Crystal record: LuBr2I (Cmcm)

LuBr2I was derived from AcBr2I (Cmcm) by replacing Ac by Lu.

How was it computed?
Structure relaxed by PBEsol in our DFT code. Also run on that structure: the hybrid HSE06 (VASP). Relaxed separately: OFR2 (VASP).

Computing times, on virtual CPUs of a shared Intel Xeon server
Method | k-points | One run
PBEsol (our DFT code) | 6×6×3 | 91 s on 1 CPU
OFR2 (VASP) | 6×6×3 | not given
PBE0-1/3 (VASP) | 3×3×2 | not given
HSE06 (VASP) | 3×3×2 | not given
One run is the wall time to compute the 8-atom cell from scratch, at fixed geometry with those k-points, plus any analysis of its bands, orbitals and charges, which differs between methods.

The cell's proportions changed by 43% as it relaxed. A machine-learned potential finds that this structure, once disturbed, distorts and gains at least 41 meV per atom. Spin-orbit coupling is left out of the properties listed below, though the crystal holds I. The formation energy's elemental references include the Br2 molecule and the I2 molecule. OFR2 is an orbital-free form of r2SCAN, made for metals, which takes the density's Laplacian in place of the kinetic energy density. OFR2 typically makes a semiconductor's gap 1.0 eV too narrow.

Where are the atoms?
The crystal is orthorhombic, Cmcm (No. 63), with a = 3.871 Å, b = 13.996 Å, c = 9.030 Å. Its sites are Br 8f (0, 0.1616, 0.072); I 4c (0, 0.4177, 1/4); Lu 4c (0, 0.2420, 3/4).

What is known of its stability?
At 0 K, PBEsol finds no imaginary vibration at the zone centre.

What does the calculation predict?
Property | Method and value
Band gap (eV) | PBEsol gives 2.39, HSE06 gives 3.49, OFR2 gives 2.61
Formation energy (eV/atom) | PBEsol gives −1.787
Volume per atom (Å³) | PBEsol gives 30.58, OFR2 gives 30.22
Mean static permittivity | PBEsol gives 10.3
Bulk modulus (GPa) | PBEsol gives 14

In PBEsol the gap is indirect; the valence edge is mainly I p and Br p; the conduction edge is mainly Lu d. PBE0-1/3 typically makes a semiconductor's gap 1.1 eV too wide. The hybrid PBE0-1/3 in the program VASP disagrees on the band gap, giving 4.76 eV. r2SCAN in our DFT code has no result, as it relaxes the crystal to another structure. The machine-learned potential SevenNet-0 has no result, as it relaxes the crystal to another structure.